Relaxed structures: NaMgBO3

In NaMgBO3, every Mg atom was replaced by Ca, Zn or Cd. Each began in the structure of NaMgBO3, and the atoms and the lattice relaxed within its symmetry.

NaCaBO3 (C2/c), relaxed in PBEsol (Quantum ESPRESSO):
{"group": "C2/c", "cell": {"a": 5.168, "b": 9.356, "c": 6.2, "beta": 101.18}, "sites": [["B", "4e", 0, 0.3295, 0.75], ["Ca", "4a", 0, 0, 0], ["Na", "4e", 0, 0.3282, 0.25], ["O", "4e", 0, 0.1813, 0.75], ["O", "8f", 0.2094, 0.4026, 0.6926]]}

NaZnBO3 (C2/c), relaxed in PBEsol (Quantum ESPRESSO):
{"group": "C2/c", "cell": {"a": 5.034, "b": 8.809, "c": 5.596, "beta": 102.76}, "sites": [["B", "4e", 0, 0.3295, 0.75], ["Na", "4e", 0, 0.3364, 0.25], ["O", "4e", 0, 0.172, 0.75], ["O", "8f", 0.219, 0.4065, 0.6973], ["Zn", "4a", 0, 0, 0]]}

NaCdBO3 (C2/c), unstable to distortion according to a learned potential, relaxed in PBEsol (Quantum ESPRESSO):
{"group": "C2/c", "cell": {"a": 5.176, "b": 9.179, "c": 6.179, "beta": 102.75}, "sites": [["B", "4e", 0, 0.3292, 0.75], ["Cd", "4a", 0, 0, 0], ["Na", "4e", 0, 0.3343, 0.25], ["O", "4e", 0, 0.178, 0.75], ["O", "8f", 0.2083, 0.4033, 0.694]]}

NaCdBO3 (C2/c), held on the lattice of NaMgBO3, relaxed in r2SCAN (VASP):
{"group": "C2/c", "cell": {"a": 4.989, "b": 8.794, "c": 5.477, "beta": 100.59}, "sites": [["B", "4e", 0, 0.3352, 0.75], ["Cd", "4a", 0, 0, 0], ["Na", "4e", 0, 0.3335, 0.25], ["O", "4e", 0, 0.1836, 0.75], ["O", "8f", 0.1947, 0.4096, 0.6629]]}

NaCdBO3 (C2/c), held on the lattice of NaMgBO3, relaxed in PBEsol (Quantum ESPRESSO):
{"group": "C2/c", "cell": {"a": 5.009, "b": 8.822, "c": 5.521, "beta": 100.37}, "sites": [["B", "4e", 0, 0.3351, 0.75], ["Cd", "4a", 0, 0, 0], ["Na", "4e", 0, 0.3333, 0.25], ["O", "4e", 0, 0.1829, 0.75], ["O", "8f", 0.1974, 0.4102, 0.6665]]}
